Computed properties of Cr3CN2 (P-6m2)

This crystal was modelled from W3CN2 (P-6m2; itself made from WN by substitution) by replacing W by Cr.

The geometry is from PBE (GPAW, 850 eV cutoff) under symmetry constraints. Values from the machine-learned potential MACE-MPA-0 and RPBE (VASP) follow a separate relaxation.

Computing times, on virtual CPUs of a shared server
Method | k-points | One run
PBE (GPAW) | 15×15×5 | 69 s on 6 CPUs
RPBE (VASP) | 15×15×5 | not given
r2SCAN (VASP) | 15×15×5 | not given
MACE-MPA-0 | n/a | under 1 s on 1 CPU
One run is the wall time to compute the 6-atom cell from scratch, at fixed geometry with those k-points, plus any analysis of its bands, orbitals and charges, which differs between methods.

The density of states is a broadened average over interpolated bands, and can be 20% or more from the value at the Fermi level itself. The properties listed below are for a state with no moment on Cr. The formation energy's elemental references include diamond-cubic C.

The crystal is hexagonal (P-6m2). Its primitive cell in fractional coordinates:
a, b, c = 2.687, 2.687, 7.802 Å; α, β, γ = 90°, 90°, 120°
C 0.6667 0.3333 0
N 0.6667 0.3333 0.3344
N 0.6667 0.3333 0.6656
Cr 0 0 0.1676
Cr 0 0 0.5
Cr 0 0 0.8324

At 0 K, MACE-MPA-0 finds no imaginary vibration at the zone centre.

Method | Formation energy (eV/atom) | Volume per atom (Å³) | Bulk modulus (GPa) | Density of states at E_F (states/eV per atom)
PBE | −0.392 | 8.13 | n/a | 0.69
MACE-MPA-0 | −0.350 | 7.94 | 307 | n/a
RPBE | −0.258 | 8.26 | n/a | 0.71

It has no band gap in PBE, and the states at the Fermi level are mainly Cr d. Local-orbital PBE in the program SIESTA disagrees on the formation energy, giving −0.546 eV/atom.